Relaxed structures: Si2CGe

The amount of B in Si2CGe was varied, by putting it in place of one C atom in cells of 32 and 16 atoms. In each cell the atoms and the lattice relaxed.

B substituting for C in Si2CGe (Pmn21), 12.5% B, relaxed in PBE:
32
Lattice="0 6.3448 5.6929 0 -6.3471 5.6954 6.7586 0.0011 -5.6941" pbc="T T T"
Ge 6.711 0.594 -4.973
Si 6.747 0.969 -2.669
C 6.733 -3.549 -2.207
Ge 5.079 -0.595 -2.114
C 6.744 2.813 -2.133
Si 6.72 -3.528 -0.21
Si 3.418 2.818 -0.211
Si 6.755 2.827 -0.154
Si 5.088 -0.967 0.188
Si 1.69 -0.918 0.241
C 5.051 -2.819 0.669
Ge 3.427 0.593 0.721
C 5.087 3.527 0.668
Si 1.69 -2.814 2.677
Si 5.076 -2.829 2.664
Si 1.69 3.515 2.716
Si 5.062 3.517 2.662
Si 3.378 -5.413 3.034
Si 3.391 0.968 3.025
C 3.405 -3.55 3.488
Ge 1.69 -0.556 3.567
Ge 5.059 -0.596 3.58
C 3.393 2.812 3.561
Si 3.383 2.826 5.54
Si 5.05 -0.968 5.882
Si 1.69 -0.93 5.863
B 1.69 -2.853 6.368
Ge 0.009 0.598 6.425
Ge 3.371 0.598 6.425
C 1.69 3.55 6.372
Si 0.002 0.932 8.727
Ge 1.69 -0.59 9.328

B substituting for C in Si2CGe (Pmn21), 25% B, relaxed in PBE:
16
Lattice="-3.3765 0.0029 -5.7528 3.3765 0.0029 -5.7528 3.3765 -6.3551 0.0032" pbc="T T T"
Ge 3.326 -5.74 -10.77
C 1.688 -2.795 -10.835
Si 1.688 -2.814 -8.803
Si 3.353 -5.39 -8.458
C -0.005 -3.549 -7.937
C 3.381 -3.549 -7.937
Ge 1.688 -0.555 -7.889
Ge -1.688 -0.599 -7.834
Si -0.019 -3.525 -5.946
Si 3.396 -3.525 -5.946
Si 1.688 -0.971 -5.588
Si -1.688 -0.925 -5.521
B 1.688 -2.865 -5.062
Ge 3.427 -5.742 -5.018
Si 1.688 -2.848 -3.03
Si 3.401 -5.393 -2.705
